Relaxed structures: MgAl2B6

The outermost plane of Al on both faces of a (10-10) film of MgAl2B6 was replaced by Ga, In or Sn. The film has 27 atoms in its cell. They relaxed, at the in-plane lattice that an earlier step gave it.

A (10-10) film of MgAl2B6, about 14 Å thick ({11-20} on the underlying hexagonal axes), relaxed in PBEsol (GPAW):
27
Lattice="5.2411 0 0 0 3.2832 0 0 0 25.1296" pbc="T T F"
Al 0 0 6.404
B 1.786 1.642 6.543
B 3.455 1.642 6.543
Mg 2.621 0 7.987
B 0.851 1.642 8.013
B 4.39 1.642 8.013
Al 0 0 9.534
B 1.75 1.642 9.55
B 3.491 1.642 9.55
Al 2.621 0 11.049
B 0.876 1.642 11.042
B 4.365 1.642 11.042
Mg 0 0 12.565
B 1.761 1.642 12.565
B 3.48 1.642 12.565
Al 2.621 0 14.081
B 0.876 1.642 14.087
B 4.365 1.642 14.087
Al 0 0 15.595
B 1.75 1.642 15.579
B 3.491 1.642 15.579
Mg 2.621 0 17.142
B 0.851 1.642 17.116
B 4.39 1.642 17.116
B 1.786 1.642 18.587
B 3.455 1.642 18.587
Al 0 0 18.726

A (10-10) film of MgAl2B6, about 14 Å thick ({11-20} on the underlying hexagonal axes), relaxed in r2SCAN (VASP):
27
Lattice="5.2411 0 0 0 3.2832 0 0 0 25.1296" pbc="T T F"
Al 0 0 6.414
B 1.786 1.642 6.55
B 3.455 1.642 6.55
Mg 2.621 0 7.99
B 0.851 1.642 8.019
B 4.39 1.642 8.019
Al 0 0 9.543
B 1.751 1.642 9.555
B 3.49 1.642 9.555
Al 2.621 0 11.05
B 0.876 1.642 11.045
B 4.365 1.642 11.045
Mg 0 0 12.565
B 1.762 1.642 12.565
B 3.479 1.642 12.565
Al 2.621 0 14.08
B 0.876 1.642 14.085
B 4.365 1.642 14.085
Al 0 0 15.586
B 1.751 1.642 15.575
B 3.49 1.642 15.575
Mg 2.621 0 17.14
B 0.851 1.642 17.111
B 4.39 1.642 17.111
B 1.786 1.642 18.58
B 3.455 1.642 18.58
Al 0 0 18.716

A (10-10) film of MgAl2B6, about 14 Å thick ({11-20} on the underlying hexagonal axes), with Ga for the outermost Al, relaxed in PBEsol (GPAW):
27
Lattice="5.2411 0 0 0 3.2832 0 0 0 25.3092" pbc="T T F"
Ga 0 0 6.246
B 1.788 1.642 6.651
B 3.453 1.642 6.651
Mg 2.621 0 8.094
B 0.848 1.642 8.114
B 4.393 1.642 8.114
Al 0 0 9.591
B 1.751 1.642 9.647
B 3.49 1.642 9.647
Al 2.621 0 11.136
B 0.875 1.642 11.132
B 4.366 1.642 11.132
Mg 0 0 12.655
B 1.761 1.642 12.655
B 3.48 1.642 12.655
Al 2.621 0 14.173
B 0.875 1.642 14.177
B 4.366 1.642 14.177
Al 0 0 15.718
B 1.751 1.642 15.663
B 3.49 1.642 15.663
Mg 2.621 0 17.215
B 0.848 1.642 17.195
B 4.393 1.642 17.195
B 1.788 1.642 18.658
B 3.453 1.642 18.658
Ga 0 0 19.063

A (10-10) film of MgAl2B6, about 14 Å thick ({11-20} on the underlying hexagonal axes), with Ga for the outermost Al, relaxed in r2SCAN (VASP):
27
Lattice="5.2411 0 0 0 3.2832 0 0 0 25.3092" pbc="T T F"
Ga 0 0 6.201
B 1.785 1.642 6.655
B 3.456 1.642 6.655
Mg 2.621 0 8.098
B 0.846 1.642 8.119
B 4.395 1.642 8.119
Al 0 0 9.595
B 1.751 1.642 9.651
B 3.49 1.642 9.651
Al 2.621 0 11.136
B 0.875 1.642 11.134
B 4.366 1.642 11.134
Mg 0 0 12.655
B 1.761 1.642 12.655
B 3.48 1.642 12.655
Al 2.621 0 14.173
B 0.875 1.642 14.175
B 4.366 1.642 14.175
Al 0 0 15.714
B 1.751 1.642 15.658
B 3.49 1.642 15.658
Mg 2.621 0 17.212
B 0.846 1.642 17.19
B 4.395 1.642 17.19
B 1.785 1.642 18.655
B 3.456 1.642 18.655
Ga 0 0 19.108

A (10-10) film of MgAl2B6, about 14 Å thick ({11-20} on the underlying hexagonal axes), with In for the outermost Al, relaxed in PBEsol (GPAW):
27
Lattice="5.2411 0 0 0 3.2832 0 0 0 25.3092" pbc="T T F"
In 0 0 5.993
B 1.791 1.642 6.65
B 3.45 1.642 6.65
Mg 2.621 0 8.094
B 0.851 1.642 8.118
B 4.39 1.642 8.118
Al 0 0 9.577
B 1.751 1.642 9.647
B 3.49 1.642 9.647
Al 2.621 0 11.133
B 0.875 1.642 11.131
B 4.366 1.642 11.131
Mg 0 0 12.655
B 1.76 1.642 12.655
B 3.481 1.642 12.655
Al 2.621 0 14.176
B 0.875 1.642 14.178
B 4.366 1.642 14.178
Al 0 0 15.732
B 1.751 1.642 15.662
B 3.49 1.642 15.662
Mg 2.621 0 17.215
B 0.851 1.642 17.191
B 4.39 1.642 17.191
B 1.791 1.642 18.659
B 3.45 1.642 18.659
In 0 0 19.316

A (10-10) film of MgAl2B6, about 14 Å thick ({11-20} on the underlying hexagonal axes), with In for the outermost Al, relaxed in r2SCAN (VASP):
27
Lattice="5.2411 0 0 0 3.2832 0 0 0 25.3092" pbc="T T F"
In 0 0 5.948
B 1.797 1.642 6.662
B 3.444 1.642 6.662
Mg 2.621 0 8.102
B 0.849 1.642 8.121
B 4.392 1.642 8.121
Al 0 0 9.577
B 1.751 1.642 9.652
B 3.491 1.642 9.652
Al 2.621 0 11.135
B 0.875 1.642 11.132
B 4.367 1.642 11.132
Mg 0 0 12.655
B 1.76 1.642 12.655
B 3.481 1.642 12.655
Al 2.621 0 14.175
B 0.875 1.642 14.177
B 4.367 1.642 14.177
Al 0 0 15.732
B 1.751 1.642 15.657
B 3.491 1.642 15.657
Mg 2.621 0 17.207
B 0.849 1.642 17.188
B 4.392 1.642 17.188
B 1.797 1.642 18.647
B 3.444 1.642 18.647
In 0 0 19.361

A (10-10) film of MgAl2B6, about 14 Å thick ({11-20} on the underlying hexagonal axes), with Sn for the outermost Al, relaxed in PBEsol (GPAW):
27
Lattice="5.2411 0 0 0 3.2832 0 0 0 25.3092" pbc="T T F"
Sn 0 0 6.013
B 1.79 1.642 6.644
B 3.451 1.642 6.644
Mg 2.621 0 8.101
B 0.856 1.642 8.114
B 4.385 1.642 8.114
Al 0 0 9.595
B 1.749 1.642 9.644
B 3.492 1.642 9.644
B 0.875 1.642 11.131
B 4.366 1.642 11.131
Al 2.621 0 11.151
Mg 0 0 12.655
B 1.759 1.642 12.655
B 3.482 1.642 12.655
Al 2.621 0 14.158
B 0.875 1.642 14.178
B 4.366 1.642 14.178
Al 0 0 15.714
B 1.749 1.642 15.666
B 3.492 1.642 15.666
Mg 2.621 0 17.208
B 0.856 1.642 17.195
B 4.385 1.642 17.195
B 1.79 1.642 18.665
B 3.451 1.642 18.665
Sn 0 0 19.296

A (10-10) film of MgAl2B6, about 14 Å thick ({11-20} on the underlying hexagonal axes), with Sn for the outermost Al, relaxed in r2SCAN (VASP):
27
Lattice="5.2411 0 0 0 3.2832 0 0 0 25.3092" pbc="T T F"
Sn 0 0 5.978
B 1.791 1.642 6.654
B 3.45 1.642 6.654
Mg 2.621 0 8.109
B 0.855 1.642 8.121
B 4.386 1.642 8.121
Al 0 0 9.6
B 1.749 1.642 9.649
B 3.493 1.642 9.649
B 0.876 1.642 11.133
B 4.366 1.642 11.133
Al 2.621 0 11.155
Mg 0 0 12.655
B 1.758 1.642 12.655
B 3.483 1.642 12.655
Al 2.621 0 14.154
B 0.876 1.642 14.176
B 4.366 1.642 14.176
Al 0 0 15.71
B 1.749 1.642 15.66
B 3.493 1.642 15.66
Mg 2.621 0 17.2
B 0.855 1.642 17.189
B 4.386 1.642 17.189
B 1.791 1.642 18.655
B 3.45 1.642 18.655
Sn 0 0 19.332
